Monoclinic NbNi3 from first principles

This crystal was modelled from TaNi3 (P21/m) by replacing Ta by Nb.

We optimised the atoms and lattice with plane-wave r2SCAN in VASP, keeping the symmetry. For comparison we relaxed it with PBEsol (VASP) and the machine-learned potential MACE-MPA-0.

Computing times, on virtual CPUs of a shared AMD EPYC server
Method | k-points | One run
r2SCAN (VASP) | 8×7×4 | 4.3 min on 16 CPUs
PBEsol (VASP) | 8×7×4 | 2.9 min on 8 CPUs
MACE-MPA-0 | n/a | under 1 s on 1 CPU
One run is the wall time to compute the 16-atom cell from scratch, at fixed geometry with those k-points, plus any analysis of its bands, orbitals and charges, which differs between methods.

The properties listed below are for a state with no moment on Ni. The density of states is a broadened average over interpolated bands, and can be 20% or more from the value at the Fermi level itself.

The crystal is monoclinic (P21/m). Its primitive cell in fractional coordinates:
a, b, c = 4.501, 5.078, 8.584 Å; α, β, γ = 90°, 100.79°, 90°
Ni 0.7016 0.25 0.1265
Ni 0.2984 0.75 0.8735
Ni 0.8645 0.25 0.6241
Ni 0.1355 0.75 0.3759
Ni 0.2053 0.0015 0.123
Ni 0.7947 0.9985 0.877
Ni 0.7947 0.5015 0.877
Ni 0.2053 0.4985 0.123
Ni 0.3856 0.5024 0.6269
Ni 0.6144 0.4976 0.3731
Ni 0.6144 0.0024 0.3731
Ni 0.3856 0.9976 0.6269
Nb 0.1134 0.25 0.3783
Nb 0.8866 0.75 0.6217
Nb 0.2892 0.25 0.8724
Nb 0.7108 0.75 0.1276

Formation energy (eV/atom): r2SCAN gives −0.285, PBEsol gives −0.330, MACE-MPA-0 gives −0.291
Volume per atom (Å³): r2SCAN gives 12.04, PBEsol gives 11.89, MACE-MPA-0 gives 12.51
Bulk modulus (GPa): MACE-MPA-0 gives 222
Density of states within 0.4 eV of E_F (states/eV per atom): r2SCAN gives 0.54, PBEsol gives 0.58

It has no band gap in r2SCAN, and the states at the Fermi level are mainly Ni d and Nb d.

At 0 K, MACE-MPA-0 finds no imaginary vibration in a supercell of 64 atoms.